Computed properties of Cs3TlK4S4 (Pm)

This crystal was modelled from RbKS (Pnma) by replacing Rb by Cs, then replacing 25% of the Cs by Tl in an ordered pattern.

How was it computed?
The geometry is from r2SCAN (VASP, 450 eV cutoff) under symmetry constraints. Single-point runs followed with the hybrid HSE06 (VASP). Values from PBEsol (VASP) follow a separate relaxation.

Computing times, on virtual CPUs of a shared Intel Xeon server
Method | k-points | One run
r2SCAN (VASP) | 3×5×3 | 4.9 min on 2 CPUs
PBEsol (VASP) | 3×5×3 | 3.5 min on 1 CPU
TASK (VASP) | 3×5×3 | 33 min on 1 CPU
MN12-SX (VASP) | 2×3×2 | 3.4 min on 16 CPUs
HSE06 (VASP) | 2×3×2 | 2.9 min on 16 CPUs
One run is the wall time to compute the 12-atom cell from scratch, at fixed geometry with those k-points, plus any analysis of its bands, orbitals and charges, which differs between methods. Semilocal runs correct the energies, forces and stresses of HSE06 (VASP) for a coarse k-mesh, and a single run's time leaves them out.

Spin-orbit coupling is left out of the properties listed below, though the crystal holds Tl. The formation energy's elemental references include the S8 molecule. Optical values are for the mean permittivity over polarisations, from direct transitions, broadened by 0.1 eV or more, and lack excitons, local fields and phonons. They have a k-mesh of their own (4×8×4), which can leave them a few per cent off. For HSE06 they come from the transitions of r2SCAN, all moved by the difference between the direct gaps, which can jump by a few tenths of an eV where that gap changes its k-point or its bands. The onset of absorption is not the band gap. In tests on known crystals, it was typically 23% too low in PBEsol and 8% too low in r2SCAN, but 9% too high with the hybrid HSE06. In tests on transparent crystals, the index at 589 nm was typically 11% too high in PBEsol and 6% too high in r2SCAN, and 3 or 4% off with the hybrid HSE06. The HSE06 k-mesh is coarse, which can put its gap about 0.05 eV off.

Where are the atoms?
Monoclinic, Pm (No. 6), with a = 8.132 Å, b = 5.239 Å, c = 9.616 Å, β = 93.1°
S 1b (0.742, 1/2, 0.572), 1a (0.244, 0, 0.409), 1a (0.750, 0, 0.082), 1b (0.264, 1/2, 0.891)
K 1b (0.644, 1/2, 0.938), 1a (0.367, 0, 0.096), 1a (0.831, 0, 0.398), 1b (0.146, 1/2, 0.573)
Tl 1b (0.503, 1/2, 0.352)
Cs 1a (0.488, 0, 0.703), 1a (0.987, 0, 0.804), 1b (0.034, 1/2, 0.181)

What does the calculation predict?
Band gap (eV): r2SCAN gives 2.60, HSE06 gives 3.05, PBEsol gives 2.21
Formation energy (eV/atom): r2SCAN gives −1.148, PBEsol gives −0.969
Volume per atom (Å³): r2SCAN gives 34.09, PBEsol gives 32.90
Onset of strong absorption (10 per μm), in eV: r2SCAN gives 2.84, HSE06 gives 3.27, PBEsol gives 2.53
Reflectance at 589 nm (%): r2SCAN gives 15.3, HSE06 gives 13.4, PBEsol gives 19.9

In r2SCAN the gap is indirect; the valence edge is mainly S p.